Relaxed structures: GaAl2N3

Biaxial strain was applied to GaAl2N3 in the (0001) plane. Positive strain is tensile. Indices refer to the conventional cell of the ordered crystal (P-3m1). On the cubic axes of the simpler crystal in which Al and Ga aren't told apart, (0001) is of the type {111}. The atoms and the rest of the lattice relaxed, so that the only stress is the imposed one.

GaAl2N3 (P-3m1), -1.2% biaxial strain in the (0001) plane, relaxed in PBE (Quantum ESPRESSO):
{"group": "P-3m1", "cell": {"a": 2.893, "c": 14.404}, "sites": [["Al", "2c", 0, 0, 0.2449], ["Al", "2d", "1/3", "2/3", 0.0816], ["Ga", "2d", "1/3", "2/3", 0.5869], ["N", "1a", 0, 0, 0], ["N", "1b", 0, 0, 0.5], ["N", "2d", "1/3", "2/3", 0.325], ["N", "2d", "1/3", "2/3", 0.8368]]}

GaAl2N3 (P-3m1), +1.2% biaxial strain in the (0001) plane, relaxed in PBE (Quantum ESPRESSO):
{"group": "P-3m1", "cell": {"a": 2.964, "c": 14.326}, "sites": [["Al", "2c", 0, 0, 0.2453], ["Al", "2d", "1/3", "2/3", 0.0818], ["Ga", "2d", "1/3", "2/3", 0.5866], ["N", "1a", 0, 0, 0], ["N", "1b", 0, 0, 0.5], ["N", "2d", "1/3", "2/3", 0.3255], ["N", "2d", "1/3", "2/3", 0.8365]]}

GaAl2N3 (P-3m1), +2.4% biaxial strain in the (0001) plane, relaxed in PBE (Quantum ESPRESSO):
{"group": "P-3m1", "cell": {"a": 2.999, "c": 14.291}, "sites": [["Al", "2c", 0, 0, 0.2455], ["Al", "2d", "1/3", "2/3", 0.0818], ["Ga", "2d", "1/3", "2/3", 0.5865], ["N", "1a", 0, 0, 0], ["N", "1b", 0, 0, 0.5], ["N", "2d", "1/3", "2/3", 0.3256], ["N", "2d", "1/3", "2/3", 0.8364]]}

GaAl2N3 (P-3m1), +2.4% biaxial strain in the (0001) plane, other dimensions held, relaxed in PBE (Quantum ESPRESSO):
{"group": "P-3m1", "cell": {"a": 2.999, "c": 14.374}, "sites": [["Al", "2c", 0, 0, 0.2454], ["Al", "2d", "1/3", "2/3", 0.0818], ["Ga", "2d", "1/3", "2/3", 0.5865], ["N", "1a", 0, 0, 0], ["N", "1b", 0, 0, 0.5], ["N", "2d", "1/3", "2/3", 0.3255], ["N", "2d", "1/3", "2/3", 0.8365]]}
